Computed properties of RuNiSnSi (Pmn21)

This crystal was derived from RuNiGeSi (Pm; itself made from NiGe by substitution) by replacing Ge by Sn.

How was it computed?
PBE: plane-wave DFT, gave the structure
SevenNet-l3i5: machine-learned potential, relaxed for itself
r2SCAN: meta-GGA DFT, relaxed for itself

Computing times, on virtual CPUs of a shared Intel Xeon (Granite Rapids) server
Method | k-points | One run
PBE | 7×13×6 | 4 min on 2 CPUs
r2SCAN | 7×13×6 | 2.3 min on 2 CPUs
SevenNet-l3i5 | n/a | under 1 s on 1 CPU
One run is the wall time to compute the 8-atom cell from scratch, at fixed geometry with those k-points, plus any analysis of its bands, orbitals and charges, which differs between methods.

The density of states is a broadened average over interpolated bands, and can be 20% or more from the value at the Fermi level itself. The properties listed below are for a state with no moment on Ni.

Where are the atoms?
The crystal is orthorhombic, Pmn21 (No. 31), with a = 3.690 Å, b = 6.265 Å, c = 5.521 Å. Its sites are Si 2a (0, 0.618, 0.257); Ni 2a (0, 0.329, 0.002); Sn 2a (0, 0.920, 0.736); Ru 2a (0, 0.304, 0.506).

What does the calculation predict?
Formation energy (eV/atom): PBE gives −0.338, SevenNet-l3i5 gives −0.394, r2SCAN gives −0.329
Volume per atom (Å³): PBE gives 15.95, SevenNet-l3i5 gives 15.85, r2SCAN gives 15.58
Bulk modulus (GPa): PBE gives 140, SevenNet-l3i5 gives 148
Density of states within 0.4 eV of E_F (states/eV per atom): PBE gives 0.46, r2SCAN gives 0.41
Shear modulus (GPa): PBE gives 60, SevenNet-l3i5 gives 38

It has no band gap in PBE, and the states at the Fermi level are mainly Ru d and Ni d.

What is known of its stability?
At 0 K, PBE finds no imaginary vibration at the zone centre.